Relaxed structures: HgO

Shear strain was applied to HgO between [001] and [100]. The strain is the decrease of the right angle between them, in hundredths of a radian. Only the atoms relaxed in the strained cells.

HgO (Pnma), relaxed in PBE+D3 (Quantum ESPRESSO):
{"group": "Pnma", "cell": {"a": 6.717, "b": 5.728, "c": 3.693}, "sites": [["Hg", "4c", 0.1169, 0.75, 0.7525], ["O", "4c", 0.1346, 0.25, 0.9373]]}

HgO (Pnma), +0.75% shear strain between [001] and [100], relaxed in PBE+D3(BJ) (VASP):
{"group": "P2_1/m", "cell": {"a": 3.62, "b": 5.574, "c": 6.716, "beta": 90.43}, "sites": [["Hg", "2e", 0.2476, 0.25, 0.1153], ["Hg", "2e", 0.2542, 0.25, 0.6152], ["O", "2e", 0.0828, 0.75, 0.1377], ["O", "2e", 0.4151, 0.75, 0.6354]]}

HgO (Pnma), +0.75% shear strain between [001] and [100], relaxed in r2SCAN+D3(BJ) (VASP):
{"group": "P2_1/m", "cell": {"a": 3.533, "b": 5.493, "c": 6.685, "beta": 90.43}, "sites": [["Hg", "2e", 0.2486, 0.25, 0.1157], ["Hg", "2e", 0.2533, 0.25, 0.6156], ["O", "2e", 0.0897, 0.75, 0.1369], ["O", "2e", 0.4081, 0.75, 0.6347]]}

HgO (Pnma), +1.5% shear strain between [001] and [100], relaxed in PBE+D3(BJ) (VASP):
{"group": "P2_1/m", "cell": {"a": 3.62, "b": 5.574, "c": 6.716, "beta": 90.86}, "sites": [["Hg", "2e", 0.2484, 0.25, 0.1153], ["Hg", "2e", 0.255, 0.25, 0.6152], ["O", "2e", 0.0818, 0.75, 0.1388], ["O", "2e", 0.4141, 0.75, 0.6343]]}

HgO (Pnma), +1.5% shear strain between [001] and [100], relaxed in r2SCAN+D3(BJ) (VASP):
{"group": "P2_1/m", "cell": {"a": 3.533, "b": 5.493, "c": 6.685, "beta": 90.86}, "sites": [["Hg", "2e", 0.2495, 0.25, 0.1157], ["Hg", "2e", 0.2542, 0.25, 0.6156], ["O", "2e", 0.0885, 0.75, 0.138], ["O", "2e", 0.4071, 0.75, 0.6336]]}

HgO (Pnma), +2.25% shear strain between [001] and [100], relaxed in PBE+D3(BJ) (VASP) (doubtful):
{"group": "P2_1/m", "cell": {"a": 3.62, "b": 5.574, "c": 6.716, "beta": 91.29}, "sites": [["Hg", "2e", 0.2493, 0.25, 0.1154], ["Hg", "2e", 0.2559, 0.25, 0.6151], ["O", "2e", 0.0808, 0.75, 0.14], ["O", "2e", 0.4131, 0.75, 0.6331]]}

HgO (Pnma), +2.25% shear strain between [001] and [100], relaxed in PBE+D3 (Quantum ESPRESSO):
{"group": "P2_1/m", "cell": {"a": 3.693, "b": 5.728, "c": 6.717, "beta": 91.29}, "sites": [["Hg", "2e", 0.2495, 0.25, 0.1169], ["Hg", "2e", 0.2545, 0.25, 0.6167], ["O", "2e", 0.0602, 0.75, 0.138], ["O", "2e", 0.4352, 0.75, 0.6312]]}

HgO (Pnma), +2.25% shear strain between [001] and [100], relaxed in r2SCAN+D3(BJ) (VASP):
{"group": "P2_1/m", "cell": {"a": 3.533, "b": 5.493, "c": 6.685, "beta": 91.29}, "sites": [["Hg", "2e", 0.2505, 0.25, 0.1157], ["Hg", "2e", 0.2551, 0.25, 0.6155], ["O", "2e", 0.0874, 0.75, 0.1392], ["O", "2e", 0.4059, 0.75, 0.6325]]}
